Relaxed structures: FeCo5Ga2

A uniaxial stress strained FeCo5Ga2 along [100]. Positive strain is tensile. Indices refer to the conventional cell of the ordered crystal (I4/mmm). On the tetragonal axes of the simpler crystal in which Fe and Co aren't told apart, [100] is of the type <110>. The atoms and the rest of the lattice relaxed, so that the only stress is the imposed one.

FeCo5Ga2 (I4/mmm), spin-polarized, relaxed in PBEsol (GPAW):
{"group": "I4/mmm", "cell": {"a": 3.986, "c": 11.367}, "sites": [["Co", "2b", 0, 0, 0.5], ["Co", "8g", 0, 0.5, 0.1207], ["Fe", "2a", 0, 0, 0], ["Ga", "4e", 0, 0, 0.2502]]}

FeCo5Ga2 (I4/mmm), -1% uniaxial strain along [100], spin-polarized, relaxed in PBEsol (GPAW):
{"group": "Immm", "cell": {"a": 3.947, "b": 3.973, "c": 11.485}, "sites": [["Co", "2c", 0, 0, 0.5], ["Co", "4j", 0, 0.5, 0.1207], ["Co", "4j", 0, 0.5, 0.3793], ["Fe", "2a", 0, 0, 0], ["Ga", "4i", 0, 0, 0.2501]]}

FeCo5Ga2 (I4/mmm), +1% uniaxial strain along [100], spin-polarized, relaxed in PBEsol (GPAW):
{"group": "Immm", "cell": {"a": 3.997, "b": 4.026, "c": 11.265}, "sites": [["Co", "2c", 0, 0, 0.5], ["Co", "4j", 0, 0.5, 0.1207], ["Co", "4j", 0, 0.5, 0.3792], ["Fe", "2a", 0, 0, 0], ["Ga", "4i", 0, 0, 0.2503]]}

FeCo5Ga2 (I4/mmm), +2% uniaxial strain along [100], spin-polarized, relaxed in PBEsol (GPAW):
{"group": "Immm", "cell": {"a": 4.006, "b": 4.066, "c": 11.172}, "sites": [["Co", "2c", 0, 0, 0.5], ["Co", "4j", 0, 0.5, 0.1207], ["Co", "4j", 0, 0.5, 0.3792], ["Fe", "2a", 0, 0, 0], ["Ga", "4i", 0, 0, 0.2504]]}

FeCo5Ga2 (I4/mmm), +2% uniaxial strain along [100], other dimensions held, spin-polarized, relaxed in PBEsol (GPAW):
{"group": "Immm", "cell": {"a": 3.986, "b": 4.066, "c": 11.368}, "sites": [["Co", "2c", 0, 0, 0.5], ["Co", "4j", 0, 0.5, 0.1203], ["Co", "4j", 0, 0.5, 0.3795], ["Fe", "2a", 0, 0, 0], ["Ga", "4i", 0, 0, 0.2503]]}
